Rb4K2Au4BrCl (Imm2)

Rb4K2Au4BrCl was derived from Cs3Au2Br (P4/mmm) by replacing 50% of the Br by Cl in an ordered pattern, then replacing Cs by Rb, then replacing 33.3% of the Rb by K in an ordered pattern.

The geometry is from r2SCAN (our DFT code, 500 eV cutoff) under symmetry constraints. Values from PBEsol (our DFT code) follow a separate relaxation.

Computing times, on virtual CPUs of a shared AMD EPYC server
Method | k-points | One run
r2SCAN (our DFT code) | 4×4×4 | 2.1 min on 1 CPU
PBEsol (our DFT code) | 4×4×4 | 64 s on 1 CPU
r2SCAN+D4 (our DFT code) | 4×4×4 | 66 s on 1 CPU
mBEEF (VASP) | 4×4×4 | not given
HSE06 (VASP) | 2×2×2 | not given
One run is the wall time to compute the 12-atom cell from scratch, at fixed geometry with those k-points, plus any analysis of its bands, orbitals and charges, which differs between methods.

The formation energy's elemental references include the Br2 molecule.

data_Rb4K2Au4BrCl
_symmetry_space_group_name_H-M 'Imm2'
_symmetry_Int_Tables_number 44
_cell_length_a 5.666
_cell_length_b 5.689
_cell_length_c 24.357
_cell_angle_alpha 90
_cell_angle_beta 90
_cell_angle_gamma 90
loop_
_atom_site_label
_atom_site_fract_x
_atom_site_fract_y
_atom_site_fract_z
Cl1 0 0.5 0.2483
Br1 0.5 0 0.2478
Rb1 0 0 0.0009
K1 0 0 0.5007
K2 0 0 0.1691
Rb2 0 0 0.6685
Rb3 0 0 0.3307
Rb4 0 0 0.8305
Au1 0 0.5 0.0821
Au2 0.5 0 0.0821
Au3 0 0.5 0.4196
Au4 0.5 0 0.4197

Property | Method and value
Band gap (eV) | r2SCAN gives 1.01, PBEsol gives 0.56
Formation energy (eV/atom) | r2SCAN gives −0.900, PBEsol gives −0.690
Volume per atom (Å³) | r2SCAN gives 32.71, PBEsol gives 31.29
Harmonic-mean electron mass (m_e) | r2SCAN gives 0.379, PBEsol gives 0.329

In r2SCAN the gap is indirect; the valence edge is mainly Au s; the conduction edge is mainly K s and Rb s. Local-orbital PBEsol+D3 in the program SIESTA disagrees on the volume per atom, giving 28.35 Å³. mBEEF typically makes a semiconductor's gap 0.5 eV too narrow. mBEEF in the program VASP disagrees on the band gap, giving 1.30 eV.

At 0 K, r2SCAN finds a vibration that is very soft or unstable. Its r2SCAN energy of mixing from Rb6Au4BrCl and K6Au4BrCl in the I4/mmm structure is +4 meV/atom.